Computed properties of Y3MnFeSb3O14 (R-3m)

This crystal was modelled from La3Mn2Sb3O14 (R-3m) by replacing 50% of the Mn by Fe in an ordered pattern, then replacing La by Y. The last r2SCAN run on this cell left a force of 0.06 eV/Å, so it isn't at rest in the electronic state that this run found.

The geometry is from r2SCAN (VASP, 520 eV cutoff) under symmetry constraints. Values from PBEsol (VASP) and the machine-learned potential PET-OMat-S follow a separate relaxation.

Computing times, on virtual CPUs of a shared Intel Xeon server
Method | k-points | One run
r2SCAN (VASP) | 5×5×5 | not given
PBEsol (VASP) | 5×5×5 | not given
HSE06 (VASP) | 3×3×3 | not given
PET-OMat-S | n/a | under 1 s on 1 CPU
PBEsol+DMFT (w2dynamics) | 6×6×6 | 21 min on 8 CPUs
One run is the wall time to compute the 22-atom cell from scratch, at fixed geometry with those k-points, plus any analysis of its bands, orbitals and charges, which differs between methods. DMFT's k-points and times are for primitive cells, which can have fewer atoms, and one run covers its bands and all the iterations of its loop.

r2SCAN often misses the gap of magnetic compounds like this one. The formation energy's elemental references include antiferromagnetic fcc Mn. Bulk Y3MnFeSb3O14 was computed with parallel spins. At its relaxed geometry under PBEsol, one antiparallel start ends within 15 meV per magnetic atom, so the true order is left open.

data_Y3MnFeSb3O14
_symmetry_space_group_name_H-M 'R-3m'
_symmetry_Int_Tables_number 166
_cell_length_a 7.385
_cell_length_b 7.385
_cell_length_c 17.221
_cell_angle_alpha 90
_cell_angle_beta 90
_cell_angle_gamma 120
loop_
_atom_site_label
_atom_site_fract_x
_atom_site_fract_y
_atom_site_fract_z
O1 0 0 0.1161
O2 0.3982 0.1991 0.0202
O3 0.0299 0.5149 0.1122
Fe1 0 0 0
Mn1 0 0 0.5
Sb1 0 0.5 0
Y1 0 0.5 0.5

Formation energy (eV/atom): r2SCAN gives −2.494, PBEsol gives −2.246
Spin moment per atom (μB): r2SCAN gives 0.41, PBEsol gives 0.41
Volume per atom (Å³): r2SCAN gives 12.33, PBEsol gives 12.25, PET-OMat-S gives 12.71
Bulk modulus (GPa): PET-OMat-S gives 155

It has no band gap in r2SCAN, and the states at the Fermi level are mainly Fe d. Dynamical mean-field theory (PBEsol+DMFT in w2dynamics; U = 7.2 eV and J = 0.82 eV on Fe d; U = 6.8 eV and J = 0.76 eV on Mn d; a static U of 8 eV on O p and 2 eV on Sb p) describes the paramagnet at 600 K. Such results depend on U and J, and a gap is typically 0.6 eV off. The paramagnet is an insulator, whose states are 92% Fe and Mn d just below the gap and 2% just above. It has a gap of about 1.5 eV and unscreened d moments of up to 4.8 μB.

At 0 K, PET-OMat-S finds no imaginary vibration at the zone centre.